Relaxed structures: Mn2HgSn

In Mn2HgSn, one Sn atom in 8 was replaced by Al or Zn. All runs used one cell of 32 atoms, in which the atoms and the lattice relaxed.

Mn2HgSn (Pmmm), spin-polarized, relaxed in PBE:
{"group": "Pmmm", "cell": {"a": 3.111, "b": 3.79, "c": 6.119}, "sites": [["Hg", "1a", 0, 0, 0], ["Mn", "2t", 0.5, 0.5, 0.2555], ["Sn", "1c", 0, 0, 0.5]]}

Al substituting for Sn in Mn2HgSn (Pmmm), 1 in 8, spin-polarized, relaxed in PBE:
{"group": "Fmmm", "cell": {"a": 12.124, "b": 12.317, "c": 15.196}, "sites": [["Al", "4a", 0, 0, 0], ["Hg", "8d", 0.25, 0, 0.25], ["Hg", "8e", 0.25, 0.25, 0], ["Hg", "8f", 0.25, 0.25, 0.25], ["Hg", "8g", 0.2437, 0, 0], ["Mn", "32p", 0.1187, 0.1208, 0.1237], ["Mn", "32p", 0.1217, 0.1258, 0.3767], ["Sn", "4b", 0, 0, 0.5], ["Sn", "8c", 0, 0.25, 0.25], ["Sn", "8h", 0, 0.2431, 0], ["Sn", "8i", 0, 0, 0.2519]]}

Zn substituting for Sn in Mn2HgSn (Pmmm), 1 in 8, spin-polarized, relaxed in PBE:
{"group": "Fmmm", "cell": {"a": 12.157, "b": 12.318, "c": 15.181}, "sites": [["Hg", "8d", 0.25, 0, 0.25], ["Hg", "8e", 0.25, 0.25, 0], ["Hg", "8f", 0.25, 0.25, 0.25], ["Hg", "8g", 0.2431, 0, 0.5], ["Mn", "32p", 0.1197, 0.1222, 0.376], ["Mn", "32p", 0.1213, 0.1254, 0.1235], ["Sn", "4a", 0, 0, 0], ["Sn", "8c", 0, 0.25, 0.25], ["Sn", "8h", 0, 0.2425, 0.5], ["Sn", "8i", 0, 0, 0.2491], ["Zn", "4b", 0, 0, 0.5]]}
